Crystal record: HfNb3Si2Ge2 (Pm)

HfNb3Si2Ge2 was modelled from HfTi3Si2Ge2 (Pm; itself made from TiSi by substitution) by replacing Ti by Nb.

The geometry is from r2SCAN (VASP, 500 eV cutoff) under symmetry constraints. Values from the machine-learned potential PET-MAD-S 1.6 follow a separate relaxation.

Computing times, on virtual CPUs of a shared Intel Xeon server
Method | k-points | One run
r2SCAN (VASP) | 8×10×6 | 2.4 min on 8 CPUs
LAK (VASP) | 8×10×6 | 7.7 min on 4 CPUs
PET-MAD-S 1.6 | n/a | under 1 s on 1 CPU
One run is the wall time to compute the 8-atom cell from scratch, at fixed geometry with those k-points, plus any analysis of its bands, orbitals and charges, which differs between methods.

The density of states is a broadened average over interpolated bands, and can be 20% or more from the value at the Fermi level itself.

data_HfNb3Si2Ge2
_symmetry_space_group_name_H-M 'Pm'
_symmetry_Int_Tables_number 6
_cell_length_a 5.108
_cell_length_b 3.749
_cell_length_c 6.852
_cell_angle_alpha 90
_cell_angle_beta 90.51
_cell_angle_gamma 90
loop_
_atom_site_label
_atom_site_fract_x
_atom_site_fract_y
_atom_site_fract_z
Si1 0.5634 0 0.7135
Si2 0.8314 0.5 0.7946
Nb1 0.5662 0.5 0.4526
Nb2 0.3192 0.5 0.9099
Nb3 0.8375 0 0.0526
Ge1 0.3641 0 0.198
Ge2 0.0362 0.5 0.2949
Hf1 0.076 0 0.5838

At 0 K, PET-MAD-S 1.6 finds no imaginary vibration in a supercell of 64 atoms.

Method | Formation energy (eV/atom) | Volume per atom (Å³) | Bulk modulus (GPa) | Density of states at E_F (states/eV per atom)
r2SCAN | −0.539 | 16.40 | n/a | 0.52
PET-MAD-S 1.6 | −0.572 | 16.27 | 160 | n/a

It has no band gap in r2SCAN, and the states at the Fermi level are mainly Nb d.